Relaxed structures: MoFe2Al

In MoFe2Al, every Fe atom was replaced by Co, Ni or Os. Each began in the structure of MoFe2Al, and the atoms and the lattice relaxed within its symmetry.

MoFe2Al (Fm-3m), spin-polarized, relaxed in LDA:
{"group": "Fm-3m", "cell": {"a": 5.732}, "sites": [["Al", "4b", 0, 0, 0.5], ["Fe", "8c", 0.25, 0.25, 0.25], ["Mo", "4a", 0, 0, 0]]}

MoOs2Al (Fm-3m), held on the lattice of MoFe2Al, relaxed in LDA:
{"group": "Fm-3m", "cell": {"a": 5.732}, "sites": [["Al", "4b", 0, 0, 0.5], ["Mo", "4a", 0, 0, 0], ["Os", "8c", 0.25, 0.25, 0.25]]}
